MgPbHg2S4 (I-42m)

MgPbHg2S4 was derived from MgCdHg2S4 (I-42m) by replacing Cd by Pb.

How was it computed?
Structure relaxed by HSE06 in our DFT code. Relaxed separately: r2SCAN (our DFT code) and the machine-learned potential PET-OMAD-S.

Computing times, on virtual CPUs of a shared AMD EPYC server
Method | k-points | One run
HSE06 (our DFT code) | 4×4×4 | 78 s on 2 CPUs
r2SCAN (our DFT code) | 6×6×6 | 61 s on 1 CPU
GLLB-SC (GPAW) | 6×6×6 | not given
TASK (VASP) | 6×6×6 | not given
HISS (our DFT code) | 3×3×3 | 77 s on 1 CPU
PET-OMAD-S | n/a | under 1 s on 1 CPU
One run is the wall time to compute the 8-atom cell from scratch, at fixed geometry with those k-points, plus any analysis of its bands, orbitals and charges, which differs between methods. Semilocal runs correct the energies, forces and stresses of HSE06 (our DFT code) and HISS (our DFT code) for a coarse k-mesh, and a single run's time leaves them out.

Spin-orbit coupling is left out of the properties listed below, though the crystal holds Hg and Pb. The formation energy's elemental references include the S8 molecule.

What does the calculation predict?
Property | Method and value
Band gap (eV) | HSE06 gives 1.49, r2SCAN gives 0.98
Formation energy (eV/atom) | HSE06 gives −0.583, r2SCAN gives −0.620, PET-OMAD-S gives −0.506
Volume per atom (Å³) | HSE06 gives 27.15, r2SCAN gives 27.12, PET-OMAD-S gives 26.54
Bulk modulus (GPa) | PET-OMAD-S gives 52
Harmonic-mean electron mass (m_e) | r2SCAN gives 0.355
Harmonic-mean hole mass (m_e) | r2SCAN gives 0.79

In HSE06 the gap is indirect.

What is known of its stability?
At 0 K, HSE06 finds no imaginary vibration at the zone centre.

Where are the atoms?
The crystal is tetragonal (I-42m). Its primitive cell in extended XYZ format, in Å:
8
Lattice="-3.0536 3.0536 5.824 3.0536 -3.0536 5.824 3.0536 3.0536 -5.824" pbc="T T T"
Mg 0 0 0
S -1.69 1.69 7.341
S 1.69 1.69 4.307
S 1.69 -1.69 7.341
S 1.364 1.364 -1.517
Pb 0 0 5.824
Hg 3.054 0 2.912
Hg 0 3.054 2.912

Mg has 4 S at 2.45 Å; Hg has 4 S at 2.58 Å; Pb has 4 S at 2.83 Å.